Hexagonal VBi6P4 from first principles

The starting structure is that of Na6WP4 (P63mc), with W replaced by V, and Na replaced by Bi.

VASP relaxed the atoms and the lattice in PBE, with PBE PAW potentials (P, V_pv, Bi), a 520 eV cutoff, Gaussian smearing of 0.1 eV and 3×3×5 k-points along the computed cell's own vectors. The spins are collinear and spin–orbit coupling is left out, so no moment has an orbital part. An atom's moment is the part within a sphere round it, so the atoms' moments needn't add up to the cell's.

Computing times, on virtual CPUs of a shared Intel Xeon server
Method | k-points | Work | Runs | Total CPU time
PBE (VASP) | 3×3×5 | 1 cell of 22 atoms, relaxed | 8 | 4 h
A total includes any relaxation, mostly from another method's geometry, and further runs for band edges, spin states, other properties or references, whose cells and meshes can differ.

A machine-learned potential finds that the relaxed structure, once disturbed, distorts and gains about 36 meV per atom or more. The atoms moved far, or the cell changed much in shape, as it relaxed. So its bonds may not be those of the starting structure. The PBE formation energy is against the pure elements, each relaxed by the same method, and has no fitted corrections. In a test on known compounds, such values lay typically 0.05 eV per atom from measured enthalpies, and over 0.18 in one case of ten.

Property | Method and value
Net spin moment of the 22-atom cell | PBE gives 0.00 μB
Formation energy | PBE gives 0.164 eV/atom
Volume | PBE gives 30.11 Å³ per atom

In PBE the state given has no atom with a moment of 0.1 μB or more, and no gap or one of under 0.1 eV. Its spins started with sizes of 2.5 μB on V. The crystal was first relaxed from a start with parallel spins, and one other pattern of signs was then tried at that geometry. That ended with much the same moments as the first. An order that wasn't tried may lie lower. The relaxation kept the symmetry of the atoms and their starting spins. Any distortions of under 0.02 Å were then averaged out.

As the formation energy is positive, the crystal is unstable against its elements in this method.

The crystal is hexagonal, P63mc (No. 186), with a = 11.380 Å, c = 5.907 Å. These and the sites are of the conventional cell, and the computed one has 22 atoms.

Element | Site | Position | Spin moment in PBE (μB)
P | 6c | 0.4425, 0.2212, 0.3928 | 0.00
P | 2b | 1/3, 2/3, 0.3768 | 0.00
V | 2b | 2/3, 1/3, 0.4958 | 0.00
Bi | 6c | 0.0927, 0.1853, 0.2420 | 0.00
Bi | 6c | 0.5473, 0.0945, 0.1327 | 0.00